Computed properties of Ag2Se2S (C2/m)

Ag2Se2S was derived from Ag2Te2S (C2/m) by replacing Te by Se.

How was it computed?
VASP relaxed the cell in r2SCAN, with PBE PAW potentials (S, Se, Ag), a 450 eV cutoff, Gaussian smearing of 0.1 eV. A copy was also relaxed with PBEsol (VASP), the machine-learned potential PET-OMat-S and SG4 (VASP).

Computing times, on virtual CPUs of a shared AMD EPYC server
Method | k-points | One run
r2SCAN (VASP) | 8×5×8 | 4.6 min on 8 CPUs
PBEsol (VASP) | 8×5×8 | 3 min on 4 CPUs
SG4 (VASP) | 8×5×8 | 3.1 min on 4 CPUs
PET-OMat-S | n/a | 1 s on 1 CPU
One run is the wall time to compute the 10-atom cell from scratch, at fixed geometry with those k-points, plus any analysis of its bands, orbitals and charges, which differs between methods.

The formation energy's elemental references include the S8 molecule. SG4 is a GGA for solids, built on the semiclassical atom's expansion to fourth order. The density of states is a broadened average over interpolated bands, and can be 20% or more from the value at the Fermi level itself.

Where are the atoms?
The crystal is monoclinic (C2/m). Its primitive cell in extended XYZ format, in Å:
10
Lattice="4.1581 0 0 0 7.0162 -0.1812 -2.0791 -0.2607 8.0693" pbc="T T T"
S 0 6.463 5.676
S 2.079 0.293 2.212
Ag 0 0.953 1.031
Ag 2.079 5.802 6.857
Ag 0 2.103 5.361
Ag 2.079 4.652 2.527
Se 0 4.378 0.731
Se 2.079 2.377 7.157
Se 0 4.759 4.265
Se 2.079 1.996 3.624

What is known of its stability?
At 0 K, PET-OMat-S finds no imaginary vibration in a supercell of 20 atoms.

What does the calculation predict?
Property | Method and value
Formation energy (eV/atom) | r2SCAN gives −0.032, PBEsol gives 0.014, PET-OMat-S gives 0.000, SG4 gives 0.042
Volume per atom (Å³) | r2SCAN gives 23.52, PBEsol gives 22.53, PET-OMat-S gives 24.25, SG4 gives 22.40
Bulk modulus (GPa) | PET-OMat-S gives 41
Density of states within 0.4 eV of E_F (states/eV per atom) | r2SCAN gives 0.39, PBEsol gives 0.38, SG4 gives 0.38

It has no band gap in r2SCAN, and the states at the Fermi level are mainly Se p and Ag d.